Tetragonal V2Pb from first principles

V2Pb was modelled from V2Sn (I4/mmm) by replacing Sn by Pb.

Method
We optimised the atoms and lattice with plane-wave r2SCAN in VASP, keeping the symmetry. We then ran the hybrid HSE06 (VASP) and RPA@r2SCAN (VASP) on the result. For comparison we relaxed it with PBEsol (VASP).

Computing times, on virtual CPUs of a shared Intel Xeon server
Method | k-points | One run
r2SCAN (VASP) | 12×12×12 | not given
r2SCAN (GPAW) | 12×12×12 | 2.2 min on 6 CPUs
PBEsol (VASP) | 12×12×12 | not given
r2SCAN-L (VASP) | 12×12×12 | not given
rSCAN (VASP) | 12×12×12 | not given
HSE06 (VASP) | 10×10×10 | not given
RPA@r2SCAN (VASP) | n/a | not given
One run is the wall time to compute the 3-atom cell from scratch, at fixed geometry with those k-points, plus any analysis of its bands, orbitals and charges, which differs between methods. HSE06 (VASP) takes its exact exchange from every second k-point along each axis. The RPA's time for a cell covers about twenty starts of its program, on the primitive cell and several k-meshes, which count as one run.

The RPA's numerical error is about 5 meV per atom in a crystal with a clear gap and 15 in one without, or at times three times that, so it doesn't resolve smaller differences. The Fermi velocity is from interpolated bands, which at times puts it 10 to 20% too low. HSE06 tends to make a metal's bands too wide and its moments too large, so a GGA is often nearer to measurement. The density of states is a broadened average over interpolated bands, and can be 20% or more from the value at the Fermi level itself.

Structure
The crystal is tetragonal (I4/mmm). Its primitive cell in fractional coordinates:
a, b, c = 3.304, 3.304, 5.126 Å; α, β, γ = 108.8°, 71.2°, 90°
V 0.3103 0.6897 0.3794
V 0.6897 0.3103 0.6206
Pb 0 0 0

Stability
At 0 K, PBEsol finds no imaginary vibration at the zone centre. In r2SCAN it is unstable against its elements.

Properties
Property | r2SCAN | HSE06 | PBEsol | RPA@r2SCAN
Formation energy (eV/atom) | 0.224 | n/a | 0.223 | 0.154
Volume per atom (Å³) | 16.60 | n/a | 16.24 | n/a
Density of states at E_F (states/eV per atom) | 0.65 | 0.39 | 0.68 | n/a
Highest phonon at Γ (cm⁻¹) | n/a | n/a | 258 | n/a
Mean Fermi velocity (10⁵ m/s) | 3.0 | 4.8 | 3.0 | n/a

It has no band gap in r2SCAN, and the states at the Fermi level are mainly V d. It has none in HSE06 either. In GPAW, r2SCAN gives a formation energy of 0.184 eV/atom.